Relaxed structures: MgZr6N

In MgZr6N, one Zr atom in 18 (14-fold site) was replaced by Ti, Nb or Hf. All runs used one cell of 24 atoms, in which the atoms and the lattice relaxed.

MgZr6N (P-1), relaxed in HSE06:
{"group": "P-1", "cell": {"a": 5.29, "b": 5.857, "c": 5.916, "alpha": 81.61, "beta": 67.36, "gamma": 89.76}, "sites": [["Mg", "1a", 0, 0, 0], ["N", "1h", 0.5, 0.5, 0.5], ["Zr", "2i", 0.0899, 0.6012, 0.7208], ["Zr", "2i", 0.3202, 0.1808, 0.4485], ["Zr", "2i", 0.4484, 0.6961, 0.1613]]}

Ti substituting for Zr (14-fold site) in MgZr6N (P-1), 1 in 18, relaxed in r2SCAN:
24
Lattice="-5.2988 5.8365 0.0374 -3.0137 -4.9565 -5.398 -2.2012 -6.7278 5.3485" pbc="T T T"
Zr -5.716 -3.289 -4.481
Zr -5.714 -0.494 -2.974
N -1.521 -2.496 -2.663
N -6.78 -2.45 -2.672
Zr -7.853 -4.379 -2.423
Zr -2.666 -4.41 -2.44
Zr -5.084 -9.048 -1.519
Zr -5.075 -3.154 -1.46
Zr -5.187 2.486 -1.427
Ti -2.428 -1.746 -0.94
Zr -7.794 -1.591 -0.815
Mg -5.28 -5.799 -0.081
Mg -5.061 -0.149 -0.001
Mg -0.103 0.037 -0.017
Zr -2.65 -4.22 0.809
Zr -8.034 -4.241 0.865
Zr -5.358 -8.361 1.5
Zr -5.455 -2.67 1.502
Zr -5.42 3.317 1.519
Zr -2.726 -1.422 2.289
Zr -7.905 -1.478 2.46
N -3.742 -3.383 2.661
Zr -4.783 -5.351 2.984
Zr -4.821 -2.514 4.493

Ti substituting for Zr (14-fold site) in MgZr6N (P-1), 1 in 18, relaxed in PBEsol:
24
Lattice="-5.2834 5.7788 -0.0222 -2.9978 -4.8462 -5.3525 -2.0957 -6.6257 5.2947" pbc="T T T"
Zr -5.673 -3.185 -4.475
Zr -5.668 -0.411 -3.002
N -6.717 -2.353 -2.686
N -1.511 -2.442 -2.645
Zr -7.772 -4.277 -2.432
Zr -2.654 -4.341 -2.414
Zr -5.005 -8.86 -1.523
Zr -5.026 -3.043 -1.483
Zr -5.179 2.492 -1.474
Ti -2.393 -1.698 -0.933
Zr -7.716 -1.517 -0.852
Mg -5.204 -5.67 -0.111
Mg -5.016 -0.108 -0.035
Mg -0.105 0.029 -0.011
Zr -7.937 -4.126 0.79
Zr -2.6 -4.148 0.783
Zr -5.36 -2.631 1.447
Zr -5.221 -8.208 1.471
Zr -5.362 3.269 1.456
Zr -2.663 -1.373 2.234
Zr -7.779 -1.391 2.37
N -3.665 -3.321 2.611
Zr -4.691 -5.277 2.946
Zr -4.728 -2.459 4.411

Ti substituting for Zr (14-fold site) in MgZr6N (P-1), 1 in 18, relaxed in HSE06:
24
Lattice="-5.3256 5.8516 0.0486 -3.0223 -4.9735 -5.4023 -2.1894 -6.714 5.3087" pbc="T T T"
Zr -5.748 -3.273 -4.481
Zr -5.75 -0.504 -2.972
N -1.52 -2.505 -2.663
N -6.804 -2.442 -2.682
Zr -7.863 -4.358 -2.443
Zr -2.651 -4.404 -2.449
Zr -5.08 -9.029 -1.577
Zr -5.091 -3.144 -1.498
Zr -5.209 2.486 -1.438
Ti -2.424 -1.776 -0.957
Zr -7.808 -1.596 -0.832
Mg -5.296 -5.794 -0.102
Mg -5.067 -0.155 -0.004
Mg -0.116 0.056 -0.016
Zr -8.07 -4.211 0.841
Zr -2.661 -4.192 0.79
Zr -5.354 -8.365 1.481
Zr -5.469 -2.685 1.496
Zr -5.443 3.333 1.531
Zr -2.75 -1.419 2.276
Zr -7.923 -1.479 2.448
N -3.748 -3.374 2.637
Zr -4.757 -5.338 2.959
Zr -4.821 -2.517 4.457

Nb substituting for Zr (14-fold site) in MgZr6N (P-1), 1 in 18, relaxed in r2SCAN:
24
Lattice="-5.2765 5.8183 0.0693 -3.0103 -4.9793 -5.3923 -2.2507 -6.7319 5.3472" pbc="T T T"
Zr -5.721 -3.35 -4.46
Zr -5.716 -0.54 -2.959
N -6.777 -2.486 -2.65
N -1.517 -2.506 -2.679
Zr -7.841 -4.413 -2.38
Zr -2.645 -4.427 -2.437
Zr -5.089 -9.092 -1.513
Zr -5.056 -3.181 -1.442
Zr -5.14 2.489 -1.414
Nb -2.464 -1.726 -0.894
Zr -7.809 -1.626 -0.804
Mg -5.307 -5.813 -0.048
Mg -5.102 -0.143 0.027
Mg -0.102 0.03 -0.015
Zr -2.688 -4.23 0.812
Zr -8.059 -4.274 0.89
Zr -5.42 -8.389 1.494
Zr -5.471 -2.685 1.507
Zr -5.436 3.281 1.533
Zr -2.735 -1.44 2.317
Zr -7.933 -1.504 2.492
N -3.759 -3.398 2.673
Zr -4.794 -5.363 3.017
Zr -4.837 -2.527 4.506

Nb substituting for Zr (14-fold site) in MgZr6N (P-1), 1 in 18, relaxed in PBEsol:
24
Lattice="-5.2466 5.7479 0.0217 -2.9927 -4.8752 -5.3406 -2.1726 -6.6343 5.2997" pbc="T T T"
Zr -5.679 -3.267 -4.445
Zr -5.668 -0.476 -2.977
N -1.512 -2.45 -2.651
N -6.713 -2.41 -2.654
Zr -2.633 -4.361 -2.409
Zr -7.764 -4.33 -2.374
Zr -5.02 -8.914 -1.497
Zr -5.01 -3.087 -1.449
Zr -5.114 2.499 -1.442
Nb -2.432 -1.691 -0.874
Zr -7.724 -1.568 -0.829
Mg -5.236 -5.699 -0.058
Mg -5.057 -0.114 -0.004
Mg -0.094 0.016 -0.019
Zr -7.971 -4.174 0.84
Zr -2.65 -4.158 0.795
Zr -5.319 -8.254 1.474
Zr -5.389 -2.649 1.466
Zr -5.379 3.22 1.481
Zr -2.681 -1.396 2.274
Zr -7.828 -1.431 2.402
N -3.693 -3.342 2.634
Zr -4.716 -5.295 2.992
Zr -4.746 -2.484 4.442

Nb substituting for Zr (14-fold site) in MgZr6N (P-1), 1 in 18, relaxed in HSE06:
24
Lattice="-5.2967 5.835 0.0782 -3.0197 -4.9999 -5.3992 -2.2365 -6.7218 5.3073" pbc="T T T"
Zr -5.744 -3.335 -4.463
Zr -5.748 -0.555 -2.951
N -6.794 -2.485 -2.663
N -1.517 -2.517 -2.685
Zr -2.63 -4.425 -2.451
Zr -7.84 -4.401 -2.401
Zr -5.087 -9.096 -1.579
Zr -5.069 -3.18 -1.477
Zr -5.157 2.494 -1.429
Nb -2.461 -1.749 -0.916
Zr -7.826 -1.64 -0.824
Mg -5.316 -5.816 -0.08
Mg -5.108 -0.142 0.023
Mg -0.112 0.041 -0.008
Zr -2.698 -4.205 0.786
Zr -8.076 -4.246 0.867
Zr -5.411 -8.394 1.47
Zr -5.477 -2.688 1.506
Zr -5.451 3.292 1.546
Zr -2.752 -1.443 2.306
Zr -7.948 -1.501 2.482
N -3.76 -3.389 2.648
Zr -4.781 -5.342 2.971
Zr -4.828 -2.533 4.474

Hf substituting for Zr (14-fold site) in MgZr6N (P-1), 1 in 18, relaxed in r2SCAN:
24
Lattice="-5.2699 5.8157 0.0512 -3.0253 -4.9776 -5.4026 -2.2651 -6.7612 5.3881" pbc="T T T"
Zr -5.743 -3.378 -4.508
Zr -5.71 -0.585 -2.955
N -6.793 -2.52 -2.673
N -1.517 -2.487 -2.684
Zr -7.874 -4.451 -2.392
Zr -2.605 -4.423 -2.418
Zr -5.128 -9.146 -1.494
Zr -5.119 -3.294 -1.467
Zr -5.117 2.527 -1.444
Hf -2.532 -1.658 -0.865
Zr -7.831 -1.663 -0.828
Mg -5.291 -5.881 0
Mg -5.242 -0.064 0.026
Mg -0.015 0.011 -0.004
Zr -8.016 -4.288 0.903
Zr -2.716 -4.251 0.859
Zr -5.445 -8.458 1.494
Zr -5.447 -2.631 1.51
Zr -5.432 3.251 1.522
Zr -2.704 -1.46 2.406
Zr -7.962 -1.505 2.466
N -3.773 -3.401 2.705
Zr -4.843 -5.345 2.996
Zr -4.823 -2.544 4.546

Hf substituting for Zr (14-fold site) in MgZr6N (P-1), 1 in 18, relaxed in PBEsol:
24
Lattice="-5.2539 5.7575 -0.0078 -3.0077 -4.8657 -5.3553 -2.1641 -6.6624 5.3408" pbc="T T T"
Zr -5.705 -3.274 -4.504
Zr -5.667 -0.508 -2.979
N -6.735 -2.434 -2.689
N -1.506 -2.431 -2.663
Zr -7.802 -4.355 -2.402
Zr -2.582 -4.356 -2.388
Zr -5.052 -8.959 -1.493
Zr -5.076 -3.191 -1.489
Zr -5.106 2.542 -1.486
Zr -7.751 -1.595 -0.866
Hf -2.501 -1.614 -0.858
Mg -5.207 -5.759 -0.019
Mg -5.199 -0.026 -0.015
Mg -0.009 0.009 0
Zr -7.91 -4.173 0.841
Zr -2.667 -4.172 0.84
Zr -5.319 -8.318 1.476
Zr -5.353 -2.577 1.468
Zr -5.376 3.206 1.462
Zr -7.848 -1.417 2.379
Zr -2.637 -1.408 2.363
N -3.697 -3.337 2.662
Zr -4.757 -5.268 2.957
Zr -4.723 -2.495 4.48

Hf substituting for Zr (14-fold site) in MgZr6N (P-1), 1 in 18, relaxed in HSE06:
24
Lattice="-5.2886 5.8273 0.0581 -3.0369 -4.9946 -5.4065 -2.2565 -6.7527 5.3531" pbc="T T T"
Zr -5.773 -3.371 -4.514
Zr -5.743 -0.604 -2.953
N -6.812 -2.525 -2.684
N -1.52 -2.496 -2.691
Zr -7.88 -4.444 -2.414
Zr -2.589 -4.42 -2.432
Zr -5.133 -9.149 -1.541
Zr -5.133 -3.297 -1.502
Zr -5.132 2.544 -1.463
Hf -2.539 -1.673 -0.869
Zr -7.841 -1.679 -0.847
Mg -5.295 -5.886 -0.02
Mg -5.269 -0.049 0.019
Zr -2.729 -4.234 0.849
Zr -8.035 -4.266 0.876
Zr -5.45 -8.471 1.477
Zr -5.455 -2.628 1.509
Zr -5.447 3.254 1.538
Zr -7.993 -1.504 2.445
Zr -2.718 -1.465 2.404
N -3.775 -3.393 2.685
Zr -4.831 -5.323 2.961
Zr -4.814 -2.549 4.52
Mg -2.267 -6.742 5.349
